Crystal record: Mn2GeO5 (Cmc21)

The starting structure is that of Bi2GeO5 (Cmc21), with Bi replaced by Mn.

Method
VASP relaxed the atoms and the lattice in PBE+U, with PBE PAW potentials (O, Mn_pv, Ge_d), a 520 eV cutoff, Gaussian smearing of 0.05 eV, U = 3.9 eV on Mn d and 5×5×5 k-points along the computed cell's own vectors. r2SCAN was run once at that geometry, with no U, from the same starting spins. The spins are collinear and spin–orbit coupling is left out, so no moment has an orbital part. An atom's moment is the part within a sphere round it, so the atoms' moments needn't add up to the cell's. In a test, such moments on V to Ni lay typically 0.2 to 0.4 μB from measured ordered moments. In a test, a search of spin orders like the one below ended with antiparallel spins for three in four known antiferromagnets, and with parallel ones for seven in eight ferromagnets.

Computing times, on virtual CPUs of a shared Intel Xeon server
Method | k-points | Work | Runs | Total CPU time
PBE+U (VASP) | 5×5×5 | 1 cell of 16 atoms, relaxed | 5 | 76 min
r2SCAN (VASP) | 5×5×5 | 1 cell of 16 atoms, fixed geometry | 1 | 28 min
A total includes any relaxation, mostly from another method's geometry, and further runs for band edges, spin states, other properties or references, whose cells and meshes can differ.

In a metal, r2SCAN tends to overstate moments. The PBE+U formation energy is against the pure elements, each relaxed by the same method but with no U on Mn. It includes the fitted corrections of Wang et al. (2021) that the Materials Project uses: −0.687 eV for each O and −1.668 eV for each Mn. In a test on known compounds, such values lay typically 0.05 eV per atom from measured enthalpies, and over 0.18 in one case of ten. It doesn't show whether the crystal is stable against other compounds.

Results
Net spin moment of the 16-atom cell: PBE+U gives 16.00 μB, r2SCAN gives 15.99 μB
Formation energy: PBE+U gives −1.882 eV/atom
Volume: PBE+U gives 10.92 Å³ per atom

In PBE+U the state given has parallel spins, and no gap or one of under 0.1 eV. Its spins started with sizes of 5 μB on Mn. The crystal was first relaxed from a start with parallel spins, and two other patterns of signs were then tried at that geometry. The first state is the one given. The nearest other had antiparallel spins that cancel, and lay 48 meV per atom of Mn above it. An order that wasn't tried may lie lower. The relaxation kept the symmetry of the atoms and their starting spins. Any distortions of under 0.02 Å were then averaged out.

Structure
The crystal is orthorhombic, Cmc21 (No. 36), with a = 14.309 Å, b = 4.842 Å, c = 5.045 Å. These and the sites are of the conventional cell, and the computed one has 16 atoms.

Element | Site | Position | Spin moment in PBE+U (μB) | Spin moment in r2SCAN (μB)
O | 8b | 0.2089, 0.4219, 0.0466 | −0.12 | −0.02
O | 8b | 0.1004, 0.0927, 0.4064 | −0.03 | 0.00
O | 4a | 0, 0.6058, 0.4510 | 0.02 | 0.03
Mn | 8b | 0.3300, 0.2551, 0.2214 | 4.00 | 3.84
Ge | 4a | 0, 0.2693, 0.2887 | 0.01 | 0.02